Relaxed structures: TaAs

In TaAs, every As atom was replaced by Si or Ge. Each began in the structure of TaAs, and the atoms and the lattice relaxed within its symmetry.

TaAs (P-6m2), relaxed in r2SCAN (VASP):
{"group": "P-6m2", "cell": {"a": 3.412, "c": 3.453}, "sites": [["As", "1b", 0, 0, 0.5], ["Ta", "1e", "2/3", "1/3", 0]]}

TaAs (P-6m2), relaxed in LDA (GPAW):
{"group": "P-6m2", "cell": {"a": 3.352, "c": 3.432}, "sites": [["As", "1b", 0, 0, 0.5], ["Ta", "1e", "2/3", "1/3", 0]]}

TaAs (P-6m2), relaxed in vdW-DF3-opt2 (Quantum ESPRESSO):
{"group": "P-6m2", "cell": {"a": 3.392, "c": 3.463}, "sites": [["As", "1b", 0, 0, 0.5], ["Ta", "1e", "2/3", "1/3", 0]]}

TaAs (P-6m2), relaxed in SCAN (VASP):
{"group": "P-6m2", "cell": {"a": 3.379, "c": 3.441}, "sites": [["As", "1b", 0, 0, 0.5], ["Ta", "1e", "2/3", "1/3", 0]]}

TaAs (P-6m2), relaxed in HSE06 (VASP):
{"group": "P-6m2", "cell": {"a": 3.388, "c": 3.442}, "sites": [["As", "1b", 0, 0, 0.5], ["Ta", "1e", "2/3", "1/3", 0]]}

TaSi (P-6m2), unstable to distortion according to a learned potential, relaxed in r2SCAN (VASP):
{"group": "P-6m2", "cell": {"a": 3.036, "c": 3.981}, "sites": [["Si", "1b", 0, 0, 0.5], ["Ta", "1e", "2/3", "1/3", 0]]}

TaSi (P-6m2), unstable to distortion according to a learned potential, relaxed in PBEsol (Quantum ESPRESSO):
{"group": "P-6m2", "cell": {"a": 3.0, "c": 4.007}, "sites": [["Si", "1b", 0, 0, 0.5], ["Ta", "1e", "2/3", "1/3", 0]]}

TaSi (P-6m2), unstable to distortion according to a learned potential, relaxed in LDA (GPAW):
{"group": "P-6m2", "cell": {"a": 2.983, "c": 3.986}, "sites": [["Si", "1b", 0, 0, 0.5], ["Ta", "1e", "2/3", "1/3", 0]]}

TaSi (P-6m2), unstable to distortion according to a learned potential, relaxed in vdW-DF3-opt2 (Quantum ESPRESSO):
{"group": "P-6m2", "cell": {"a": 3.028, "c": 4.018}, "sites": [["Si", "1b", 0, 0, 0.5], ["Ta", "1e", "2/3", "1/3", 0]]}

TaSi (P-6m2), unstable to distortion according to a learned potential, relaxed in SCAN (VASP):
{"group": "P-6m2", "cell": {"a": 2.994, "c": 4.012}, "sites": [["Si", "1b", 0, 0, 0.5], ["Ta", "1e", "2/3", "1/3", 0]]}

TaSi (P-6m2), unstable to distortion according to a learned potential, relaxed in HSE06 (VASP):
{"group": "P-6m2", "cell": {"a": 3.031, "c": 3.96}, "sites": [["Si", "1b", 0, 0, 0.5], ["Ta", "1e", "2/3", "1/3", 0]]}

TaGe (P-6m2), unstable to distortion according to a learned potential, relaxed in r2SCAN (VASP):
{"group": "P-6m2", "cell": {"a": 3.088, "c": 4.07}, "sites": [["Ge", "1b", 0, 0, 0.5], ["Ta", "1e", "2/3", "1/3", 0]]}

TaGe (P-6m2), unstable to distortion according to a learned potential, relaxed in PBEsol (Quantum ESPRESSO):
{"group": "P-6m2", "cell": {"a": 3.048, "c": 4.095}, "sites": [["Ge", "1b", 0, 0, 0.5], ["Ta", "1e", "2/3", "1/3", 0]]}

TaGe (P-6m2), unstable to distortion according to a learned potential, relaxed in LDA (GPAW):
{"group": "P-6m2", "cell": {"a": 3.029, "c": 4.065}, "sites": [["Ge", "1b", 0, 0, 0.5], ["Ta", "1e", "2/3", "1/3", 0]]}

TaGe (P-6m2), unstable to distortion according to a learned potential, relaxed in vdW-DF3-opt2 (Quantum ESPRESSO):
{"group": "P-6m2", "cell": {"a": 3.075, "c": 4.086}, "sites": [["Ge", "1b", 0, 0, 0.5], ["Ta", "1e", "2/3", "1/3", 0]]}

TaGe (P-6m2), unstable to distortion according to a learned potential, relaxed in SCAN (VASP):
{"group": "P-6m2", "cell": {"a": 3.043, "c": 4.09}, "sites": [["Ge", "1b", 0, 0, 0.5], ["Ta", "1e", "2/3", "1/3", 0]]}

TaGe (P-6m2), unstable to distortion according to a learned potential, relaxed in HSE06 (VASP):
{"group": "P-6m2", "cell": {"a": 3.079, "c": 4.067}, "sites": [["Ge", "1b", 0, 0, 0.5], ["Ta", "1e", "2/3", "1/3", 0]]}

TaSi (P-6m2), held on the lattice of TaAs, relaxed in r2SCAN (VASP):
{"group": "P-6m2", "cell": {"a": 3.412, "c": 3.453}, "sites": [["Si", "1b", 0, 0, 0.5], ["Ta", "1e", "2/3", "1/3", 0]]}

TaSi (P-6m2), held on the lattice of TaAs, relaxed in PBEsol (Quantum ESPRESSO):
{"group": "P-6m2", "cell": {"a": 3.373, "c": 3.461}, "sites": [["Si", "1b", 0, 0, 0.5], ["Ta", "1e", "2/3", "1/3", 0]]}

TaSi (P-6m2), held on the lattice of TaAs, relaxed in LDA (GPAW):
{"group": "P-6m2", "cell": {"a": 3.352, "c": 3.432}, "sites": [["Si", "1b", 0, 0, 0.5], ["Ta", "1e", "2/3", "1/3", 0]]}

TaSi (P-6m2), held on the lattice of TaAs, relaxed in vdW-DF3-opt2 (Quantum ESPRESSO):
{"group": "P-6m2", "cell": {"a": 3.392, "c": 3.463}, "sites": [["Si", "1b", 0, 0, 0.5], ["Ta", "1e", "2/3", "1/3", 0]]}

TaSi (P-6m2), held on the lattice of TaAs, relaxed in SCAN (VASP):
{"group": "P-6m2", "cell": {"a": 3.379, "c": 3.441}, "sites": [["Si", "1b", 0, 0, 0.5], ["Ta", "1e", "2/3", "1/3", 0]]}

TaSi (P-6m2), held on the lattice of TaAs, relaxed in HSE06 (VASP):
{"group": "P-6m2", "cell": {"a": 3.388, "c": 3.441}, "sites": [["Si", "1b", 0, 0, 0.5], ["Ta", "1e", "2/3", "1/3", 0]]}
